Crystal record: Y2PtSi (P21/m)

The starting structure is a calculated one from the Alexandria database (agm003628827).

Method
r2SCAN: meta-GGA DFT (our DFT code), gave the structure
HSE06: hybrid DFT (our DFT code), at the r2SCAN geometry
PBEsol: plane-wave DFT (our DFT code), relaxed for itself
HSEsol+SOC: hybrid DFT (our DFT code), at the r2SCAN geometry

Computing times, on virtual CPUs of a shared Intel Xeon server
Method | k-points | One run
r2SCAN (our DFT code) | 7×9×5 | 2.8 min on 1 CPU
r2SCAN (GPAW) | 7×9×5 | not given
PBEsol (our DFT code) | 7×9×5 | 2 min on 1 CPU
r2SCAN+SOC (our DFT code) | 7×9×5 | 3.4 min on 2 CPUs
HSE06 (our DFT code) | 7×9×5 | 93 s on 8 CPUs
HSEsol+SOC (our DFT code) | 7×9×5 | 6 min on 16 CPUs
One run is the wall time to compute the 8-atom cell from scratch, at fixed geometry with those k-points, plus any analysis of its bands, orbitals and charges, which differs between methods.

HSE06 tends to make a metal's bands too wide and its moments too large, so a GGA is often nearer to measurement. HSEsol+SOC tends to make a metal's bands too wide and its moments too large, so a GGA is often nearer to measurement. HSEsol is HSE06's screened hybrid on PBEsol in place of PBE. The density of states is a broadened average over interpolated bands, and can be 20% or more from the value at the Fermi level itself.

Properties
Property | Method and value
Formation energy (eV/atom) | r2SCAN gives −1.145, PBEsol gives −1.054
Volume per atom (Å³) | r2SCAN gives 22.52, PBEsol gives 21.82
Density of states at E_F (states/eV per atom) | r2SCAN gives 0.31, HSE06 gives 0.20, PBEsol gives 0.45, HSEsol+SOC gives 0.21
Highest phonon at Γ (cm⁻¹) | PBEsol gives 266

It has no band gap in r2SCAN. It has none in HSE06 or HSEsol+SOC either.

Stability
At 0 K, PBEsol finds no imaginary vibration at the zone centre.

Structure
The crystal is monoclinic (P21/m). Its primitive cell in POSCAR format:
Y2PtSi
1.0
5.7687 0 -0.006
0 4.2273 0
-2.753 0 7.3902
Si Y Pt
2 4 2
Direct
0.6619 0.75 0.7904
0.3381 0.25 0.2096
0.2171 0.75 0.4406
0.7829 0.25 0.5594
0.2217 0.75 0.9163
0.7783 0.25 0.0837
0.6395 0.75 0.2853
0.3605 0.25 0.7147